Relaxed structures: TiNb2MoSi8

In TiNb2MoSi8, one Si atom in 16 (next to 1 Mo, 3 Nb, 9 Si and 1 Ti) was replaced by Ga, Ge or In. All runs used one cell of 24 atoms, in which the atoms and the lattice relaxed.

Ga substituting for Si (next to 1 Mo, 3 Nb, 9 Si and 1 Ti) in TiNb2MoSi8 (C222), 1 in 16, relaxed in r2SCAN:
24
Lattice="4.1777 -4.321 4.758 4.166 4.3044 4.7532 -4.175 4.3157 4.7508" pbc="T T T"
Mo 0.005 0.01 2.377
Si 0.762 2.161 3.581
Si -2.847 4.301 4.742
Si 1.297 0.005 4.771
Si 3.388 -2.168 5.939
Ga -0.73 2.15 5.938
Nb 2.119 2.149 5.935
Si 4.924 2.16 5.941
Si 2.932 -0.01 7.13
Si 5.46 -0.001 7.133
Si -1.299 4.322 7.147
Si 1.23 4.289 7.115
Si 0.763 2.135 8.312
Si 3.393 2.161 8.318
Si -0.784 6.457 8.324
Nb 2.061 6.451 8.292
Nb 6.234 2.152 8.362
Ti 4.176 0.032 9.49
Si 7.044 -0.012 9.51
Ti 0.002 4.304 9.508
Si 2.842 4.299 9.493
Nb 2.083 2.146 10.685
Si 4.958 2.148 10.698
Mo 4.177 4.251 11.912

Ga substituting for Si (next to 1 Mo, 3 Nb, 9 Si and 1 Ti) in TiNb2MoSi8 (C222), 1 in 16, relaxed in PBEsol:
24
Lattice="4.1395 -4.3184 4.742 4.1281 4.3016 4.7368 -4.1373 4.3127 4.7348" pbc="T T T"
Mo 0.003 0.009 2.368
Si 0.742 2.16 3.569
Si -2.809 4.299 4.726
Si 1.302 0.004 4.754
Si 3.372 -2.166 5.918
Ga -0.717 2.15 5.917
Nb 2.099 2.147 5.914
Si 4.871 2.156 5.919
Si 2.885 -0.011 7.106
Si 5.425 -0.002 7.109
Si -1.302 4.318 7.121
Si 1.241 4.287 7.091
Si 0.742 2.135 8.287
Nb 6.178 2.15 8.333
Si 3.375 2.158 8.293
Nb 2.042 6.447 8.264
Si -0.764 6.452 8.297
Ti 4.138 0.028 9.458
Si 6.965 -0.012 9.477
Ti 0.001 4.302 9.476
Si 2.803 4.296 9.463
Nb 2.064 2.144 10.649
Si 4.897 2.145 10.659
Mo 4.14 4.251 11.87

Ge substituting for Si (next to 1 Mo, 3 Nb, 9 Si and 1 Ti) in TiNb2MoSi8 (C222), 1 in 16, relaxed in r2SCAN:
24
Lattice="4.1922 -4.3101 4.741 4.1896 4.3079 4.7413 -4.1912 4.3104 4.7404" pbc="T T T"
Mo 0.004 0.006 2.373
Si 0.806 2.159 3.54
Si 1.307 0 4.746
Si -2.883 4.305 4.739
Si 3.398 -2.158 5.925
Ge -0.771 2.157 5.923
Nb 2.103 2.154 5.913
Si 4.936 2.158 5.925
Si 2.939 -0.005 7.108
Si 5.45 0.003 7.108
Si -1.271 4.338 7.145
Si 1.246 4.305 7.107
Si 0.8 2.145 8.31
Si 3.414 2.149 8.288
Nb 6.277 2.152 8.324
Si -0.781 6.473 8.306
Nb 2.082 6.461 8.294
Si 2.867 4.284 9.449
Ti 4.195 0.012 9.473
Si 7.073 0.002 9.486
Ti 0.004 4.308 9.483
Nb 2.102 2.152 10.653
Si 4.983 2.156 10.667
Mo 4.199 4.288 11.868

Ge substituting for Si (next to 1 Mo, 3 Nb, 9 Si and 1 Ti) in TiNb2MoSi8 (C222), 1 in 16, relaxed in PBEsol:
24
Lattice="4.1453 -4.3119 4.7256 4.1426 4.3095 4.7257 -4.1446 4.312 4.7251" pbc="T T T"
Mo 0.004 0.004 2.365
Si 0.778 2.161 3.53
Si 1.308 0 4.732
Si -2.833 4.306 4.724
Si 2.831 4.314 4.729
Si 3.378 -2.158 5.904
Ge -0.749 2.16 5.902
Nb 2.08 2.154 5.894
Si 4.87 2.157 5.904
Si 2.885 -0.005 7.086
Si 5.411 0.003 7.085
Si -1.279 4.339 7.121
Si 1.254 4.307 7.083
Si 0.773 2.147 8.285
Si 3.39 2.149 8.264
Nb 6.208 2.153 8.296
Si -0.757 6.474 8.28
Nb 2.06 6.463 8.268
Ti 4.147 0.011 9.442
Si 2.818 4.287 9.421
Ti 0.003 4.31 9.451
Nb 2.077 2.153 10.618
Si 4.91 2.156 10.631
Mo 4.151 4.291 11.829

In substituting for Si (next to 1 Mo, 3 Nb, 9 Si and 1 Ti) in TiNb2MoSi8 (C222), 1 in 16, relaxed in r2SCAN:
24
Lattice="4.215 -4.3504 4.7958 4.194 4.3244 4.7905 -4.2096 4.3445 4.7859" pbc="T T T"
Mo 0.018 0.023 2.396
Si 0.794 2.188 3.584
Si 1.295 0.011 4.822
Si -2.857 4.318 4.778
Si 3.407 -2.186 5.986
In -0.733 2.165 5.985
Nb 2.161 2.16 5.981
Si 4.895 2.174 5.988
Si 2.969 -0.022 7.18
Si 5.515 0 7.177
Si 1.212 4.298 7.159
Si -1.357 4.4 7.267
Nb 2.047 6.473 8.324
Si 0.794 2.132 8.399
Si 3.43 2.163 8.36
Si -0.788 6.498 8.408
Nb 6.256 2.16 8.464
Ti 4.233 0.077 9.53
Si 2.832 4.267 9.489
Si 7.119 -0.014 9.59
Ti 0.009 4.324 9.583
Nb 2.108 2.156 10.764
Si 4.997 2.16 10.786
Mo 4.232 4.219 12.046

In substituting for Si (next to 1 Mo, 3 Nb, 9 Si and 1 Ti) in TiNb2MoSi8 (C222), 1 in 16, relaxed in PBEsol:
24
Lattice="4.174 -4.347 4.7791 4.1539 4.32 4.7723 -4.1696 4.3395 4.7684" pbc="T T T"
Mo 0.012 0.019 2.386
Si 0.771 2.185 3.569
Si 1.299 0.009 4.804
Si -2.817 4.314 4.762
Si 3.391 -2.184 5.964
In -0.723 2.165 5.963
Nb 2.14 2.157 5.959
Si 4.845 2.168 5.964
Si 1.226 4.296 7.132
Si 2.918 -0.023 7.155
Si 5.478 -0.001 7.152
Si -1.357 4.392 7.235
Si 3.41 2.159 8.334
Nb 2.03 6.467 8.294
Si 0.769 2.131 8.374
Nb 6.2 2.157 8.431
Si -0.768 6.489 8.376
Ti 4.193 0.071 9.497
Ti 0.006 4.321 9.548
Si 2.792 4.265 9.461
Si 7.032 -0.015 9.554
Nb 2.086 2.152 10.726
Si 4.932 2.154 10.744
Mo 4.192 4.219 11.999
